Trigonal Zr4S5Se2Te from first principles

Zr4S5Se2Te was built from Mo4S5Se2Te (P3m1; itself made from MoS2 by substitution) by replacing Mo by Zr.

Structure relaxed by r2SCAN+D3(BJ) in the program VASP. Relaxed separately: rev-vdW-DF2 (VASP).

Computing times, on virtual CPUs of a shared Intel Xeon server
Method | k-points | One run
r2SCAN+D3(BJ) (VASP) | 12×12×2 | not given
r2SCAN+D3(BJ) (GPAW) | 12×12×2 | 5.2 min on 8 CPUs
rev-vdW-DF2 (VASP) | 12×12×2 | not given
TASK (VASP) | 12×12×2 | not given
HSE06+D3(BJ) (VASP) | 7×7×1 | not given
One run is the wall time to compute the 12-atom cell from scratch, at fixed geometry with those k-points, plus any analysis of its bands, orbitals and charges, which differs between methods.

The formation energy's elemental references include the S8 molecule. The density of states is a broadened average over interpolated bands, and can be 20% or more from the value at the Fermi level itself.

Method | Formation energy (eV/atom) | Volume per atom (Å³) | Density of states within 0.4 eV of E_F (states/eV per atom)
r2SCAN+D3(BJ) | −1.496 | 24.27 | 0.39
rev-vdW-DF2 | −1.349 | 23.88 | 0.48

It has no band gap in r2SCAN+D3(BJ), and the states at the Fermi level are mainly Zr d. The tight-binding model GFN1-xTB disagrees on the density of states within 0.4 eV of E_F, giving 0.88 states/eV per atom.

{"space_group": "P3m1 (No. 156)", "abc_angstrom": [3.633, 3.633, 25.486], "angles": [90, 90, 120], "sites": [["S", "1b", 0.3333, 0.6667, 0.3047], ["S", "1a", 0, 0, 0.186], ["S", "1a", 0, 0, 0.0649], ["S", "1a", 0, 0, 0.6895], ["S", "1a", 0, 0, 0.5683], ["Se", "1b", 0.3333, 0.6667, 0.811], ["Se", "1b", 0.3333, 0.6667, 0.9435], ["Zr", "1b", 0.3333, 0.6667, 0.1253], ["Zr", "1a", 0, 0, 0.3603], ["Zr", "1b", 0.3333, 0.6667, 0.6291], ["Zr", "1a", 0, 0, 0.8772], ["Te", "1b", 0.3333, 0.6667, 0.4401]]}